LaYSc2O6 (P3m1)

The starting structure is that of La2O3 (P-3m1), with 1/2 of the La replaced by Sc and 1/4 of the La replaced by Y in one ordered arrangement.

Method
Quantum ESPRESSO relaxed the cell in PBE, with GBRV 1.5 ultrasoft PBE pseudopotentials, cutoffs of 45 Ry for the orbitals and 360 Ry for the density, and Gaussian smearing of 0.02 eV. That geometry also served for PBEsol (VASP). A copy was also relaxed with the machine-learned potential SevenNet-l3i5.

Computing times, on virtual CPUs of a shared server
Method | k-points | One run
PBE (Quantum ESPRESSO) | 9×9×2 | 3.6 min on 2 CPUs
PBEsol (VASP) | 9×9×2 | not given
revTPSS (VASP) | 9×9×2 | not given
SevenNet-l3i5 | n/a | under 1 s on 1 CPU
One run is the wall time to compute the 10-atom cell from scratch, at fixed geometry with those k-points, plus any analysis of its bands, orbitals and charges, which differs between methods.

A machine-learned potential finds that this structure, once disturbed, distorts and gains at least 43 meV per atom.

Structure
Trigonal, P3m1 (No. 156), with a = 3.628 Å, c = 11.727 Å
O 1c (2/3, 1/3, 0.1955), 1b (1/3, 2/3, 0.3498), 1a (0, 0, 0.9940), 1c (2/3, 1/3, 0.6811), 1b (1/3, 2/3, 0.8299), 1a (0, 0, 0.5093)
Sc 1c (2/3, 1/3, 0.3700), 1c (2/3, 1/3, 0.8525)
Y 1b (1/3, 2/3, 0.6099)
La 1b (1/3, 2/3, 0.1079)

La has 7 O at 2.33 to 2.84 Å; Y has 7 O at 2.25 to 2.58 Å; Sc has 7 O at 2.01 to 2.67 Å.

Stability
At 0 K, SevenNet-l3i5 finds it unstable against strain.

Properties
Method | Band gap (eV) | Formation energy (eV/atom) | Volume per atom (Å³) | Harmonic-mean electron mass (m_e)
PBE | 3.55 | −3.373 | 13.36 | n/a
SevenNet-l3i5 | n/a | −3.378 | 13.41 | n/a
PBEsol | 3.48 | n/a | n/a | 1.041

In PBE the gap is indirect; the valence edge is mainly O p; the conduction edge is mainly Sc d.